Computed properties of Sc3Ga2Al3P8 (Cmm2)

This crystal was built from Sc3Ga2Al3N8 (Cmm2; itself made from GaAl3N4 by substitution) by replacing N by P.

Structure relaxed by r2SCAN in the program VASP. Also run on that structure: the hybrid PBEsol0 (VASP). Relaxed separately: PBEsol (VASP) and the machine-learned potential PET-OMAD-S.

Computing times, on virtual CPUs of a shared Intel Xeon server
Method | k-points | One run
r2SCAN (VASP) | 5×5×3 | not given
PBEsol (VASP) | 5×5×3 | not given
rSCAN (GPAW) | 5×5×3 | 38 min on 8 CPUs
PBEsol0 (VASP) | 3×3×2 | not given
PET-OMAD-S | n/a | under 1 s on 1 CPU
One run is the wall time to compute the 16-atom cell from scratch, at fixed geometry with those k-points, plus any analysis of its bands, orbitals and charges, which differs between methods.

The formation energy's elemental references include orthorhombic P.

The crystal is orthorhombic, Cmm2 (No. 35), with a = 7.916 Å, b = 7.920 Å, c = 11.479 Å. Its sites are P 4e (0, 0.242, 0.3605), 4d (0.253, 0, 0.1289), 4e (0, 0.251, 0.8951), 4d (0.233, 0, 0.6157); Al 4c (1/4, 1/4, 0.2450), 2b (0, 1/2, 0.0102); Sc 4c (1/4, 1/4, 0.7546), 2b (0, 1/2, 0.4946); Ga 2a (0, 0, 0.0131), 2a (0, 0, 0.4824). Sc has 4 P at 2.53 to 2.56 Å; Al has 4 P at 2.38 to 2.39 Å; Ga has 4 P at 2.37 to 2.40 Å.

Property | Method and value
Band gap (eV) | r2SCAN gives 1.15, PBEsol0 gives 2.28, PBEsol gives 0.77
Formation energy (eV/atom) | r2SCAN gives −0.783, PBEsol gives −0.600, PET-OMAD-S gives −0.616
Volume per atom (Å³) | r2SCAN gives 22.49, PBEsol gives 22.20, PET-OMAD-S gives 22.20
Bulk modulus (GPa) | PET-OMAD-S gives 75
Harmonic-mean electron mass (m_e) | r2SCAN gives 0.369, PBEsol gives 0.346
Harmonic-mean hole mass (m_e) | r2SCAN gives 1.42

In r2SCAN the valence edge is mainly P p; the conduction edge is mainly Sc d and Ga s.

At 0 K, PET-OMAD-S finds no imaginary vibration in a supercell of 64 atoms.